Relaxed structures: HgCrF6

In HgCrF6, one Hg atom in 4 was replaced by Zn or Cd. All runs used one cell of 32 atoms, in which the atoms and the lattice relaxed.

Zn substituting for Hg in HgCrF6 (R-3), 1 in 4, spin-polarized, relaxed in r2SCAN:
{"group": "R-3", "cell": {"a": 10.15, "c": 14.119}, "sites": [["Cr", "3b", 0, 0, 0.5], ["Cr", "9d", 0, 0.5, 0.5], ["F", "18f", 0.004, 0.661, 0.4412], ["F", "18f", 0.0132, 0.8613, 0.5756], ["F", "18f", 0.0343, 0.1875, 0.7529], ["F", "18f", 0.0386, 0.8557, 0.9174], ["Hg", "9e", 0, 0.5, 0], ["Zn", "3a", 0, 0, 0]]}

Zn substituting for Hg in HgCrF6 (R-3), 1 in 4, spin-polarized, relaxed in PBEsol:
{"group": "R-3", "cell": {"a": 10.249, "c": 14.066}, "sites": [["Cr", "3b", 0, 0, 0.5], ["Cr", "9d", 0, 0.5, 0.5], ["F", "18f", 0.0034, 0.6798, 0.7755], ["F", "18f", 0.0104, 0.8612, 0.5752], ["F", "18f", 0.0335, 0.1908, 0.7521], ["F", "18f", 0.044, 0.8614, 0.9172], ["Hg", "9e", 0, 0.5, 0], ["Zn", "3a", 0, 0, 0]]}

Zn substituting for Hg in HgCrF6 (R-3), 1 in 4, spin-polarized, relaxed in r2SCAN+rVV10:
{"group": "R-3", "cell": {"a": 9.954, "c": 14.071}, "sites": [["Cr", "3b", 0, 0, 0.5], ["Cr", "9d", 0, 0.5, 0.5], ["F", "18f", 0.0037, 0.341, 0.5601], ["F", "18f", 0.0192, 0.8622, 0.5758], ["F", "18f", 0.0311, 0.8475, 0.9177], ["F", "18f", 0.0347, 0.1815, 0.7536], ["Hg", "9e", 0, 0.5, 0], ["Zn", "3a", 0, 0, 0]]}

Cd substituting for Hg in HgCrF6 (R-3), 1 in 4, spin-polarized, relaxed in r2SCAN:
{"group": "R-3", "cell": {"a": 10.223, "c": 14.247}, "sites": [["Cd", "3a", 0, 0, 0], ["Cr", "3b", 0, 0, 0.5], ["Cr", "9d", 0, 0.5, 0.5], ["F", "18f", 0.0058, 0.3537, 0.5701], ["F", "18f", 0.0072, 0.8574, 0.5741], ["F", "18f", 0.0233, 0.8329, 0.9105], ["F", "18f", 0.0287, 0.185, 0.7576], ["Hg", "9e", 0, 0.5, 0]]}

Cd substituting for Hg in HgCrF6 (R-3), 1 in 4, spin-polarized, relaxed in PBEsol:
{"group": "R-3", "cell": {"a": 10.332, "c": 14.202}, "sites": [["Cd", "3a", 0, 0, 0], ["Cr", "3b", 0, 0, 0.5], ["Cr", "9d", 0, 0.5, 0.5], ["F", "18f", 0.0001, 0.3517, 0.5697], ["F", "18f", 0.0054, 0.8589, 0.5743], ["F", "18f", 0.0271, 0.1883, 0.7576], ["F", "18f", 0.0276, 0.838, 0.9106], ["Hg", "9e", 0, 0.5, 0]]}

Cd substituting for Hg in HgCrF6 (R-3), 1 in 4, spin-polarized, relaxed in r2SCAN+rVV10:
{"group": "R-3", "cell": {"a": 10.031, "c": 14.16}, "sites": [["Cd", "3a", 0, 0, 0], ["Cr", "3b", 0, 0, 0.5], ["Cr", "9d", 0, 0.5, 0.5], ["F", "18f", 0.0089, 0.3203, 0.9038], ["F", "18f", 0.0131, 0.8579, 0.5746], ["F", "18f", 0.0173, 0.8258, 0.9109], ["F", "18f", 0.0303, 0.1795, 0.7572], ["Hg", "9e", 0, 0.5, 0]]}
